Relaxed structures: Po

Films of Po with (311) faces were cut to different thicknesses. Each has the bulk's composition, and bare surfaces. The in-plane lattice was held at the bulk's, and all atoms relaxed.

The (311) surface of Po (Pm-3m), 5.0 Å film, relaxed in r2SCAN:
5
Lattice="4.7182 0 0 -2.3591 7.8242 0 0 0 16.9764" pbc="T T F"
Po 0 5.27 6.537
Po 2.359 3.549 7.515
Po 0 1.423 8.488
Po 0 7.12 9.462
Po 2.359 5.4 10.44

The (311) surface of Po (Pm-3m), 5.0 Å film, relaxed in PBEsol:
5
Lattice="4.6628 0 0 -2.3314 7.7324 0 0 0 16.9764" pbc="T T F"
Po 0 5.238 6.574
Po 2.331 3.509 7.547
Po 0 1.406 8.488
Po 0 7.035 9.429
Po 2.331 5.306 10.403

The (311) surface of Po (Pm-3m), 6.0 Å film, relaxed in r2SCAN:
6
Lattice="4.7182 0 0 -2.3591 7.8242 0 0 0 17.9706" pbc="T T F"
Po 0 5.921 6.988
Po 2.359 3.765 7.248
Po 0 1.734 8.056
Po 0 6.801 9.914
Po 2.359 4.771 10.723
Po 0 2.615 10.982

The (311) surface of Po (Pm-3m), 6.0 Å film, relaxed in PBEsol:
6
Lattice="4.6628 0 0 -2.3314 7.7324 0 0 0 17.9706" pbc="T T F"
Po 0 5.809 6.994
Po 2.331 3.669 7.311
Po 0 1.622 8.105
Po 0 6.813 9.866
Po 2.331 4.766 10.66
Po 0 2.627 10.976

The (311) surface of Po (Pm-3m), 7.0 Å film, relaxed in r2SCAN:
7
Lattice="4.7182 0 0 -2.3591 7.8242 0 0 0 18.9647" pbc="T T F"
Po 0 5.561 6.772
Po 2.359 3.537 7.563
Po 0 1.482 8.257
Po 0 7.113 9.482
Po 2.359 4.919 10.708
Po 0 2.865 11.402
Po 2.359 0.84 12.192

The (311) surface of Po (Pm-3m), 7.0 Å film, relaxed in PBEsol:
7
Lattice="4.6628 0 0 -2.3314 7.7324 0 0 0 18.9647" pbc="T T F"
Po 0 5.49 6.787
Po 2.331 3.497 7.6
Po 0 1.442 8.303
Po 0 7.029 9.482
Po 2.331 4.885 10.662
Po 0 2.83 11.364
Po 2.331 0.837 12.178

The (311) surface of Po (Pm-3m), 8.0 Å film, relaxed in r2SCAN:
8
Lattice="4.7182 0 0 -2.3591 7.8242 0 0 0 19.9588" pbc="T T F"
Po 0 5.887 6.69
Po 2.359 3.743 7.506
Po 0 1.728 8.504
Po 0 7.113 9.404
Po 2.359 4.979 10.555
Po 0 2.539 11.455
Po 2.359 0.525 12.453
Po 2.359 6.204 13.269

The (311) surface of Po (Pm-3m), 8.0 Å film, relaxed in PBEsol:
8
Lattice="4.6628 0 0 -2.3314 7.7324 0 0 0 19.9588" pbc="T T F"
Po 0 5.823 6.723
Po 2.331 3.692 7.528
Po 0 1.668 8.513
Po 0 7.043 9.447
Po 2.331 4.907 10.512
Po 0 2.549 11.446
Po 2.331 0.526 12.431
Po 2.331 6.127 13.236
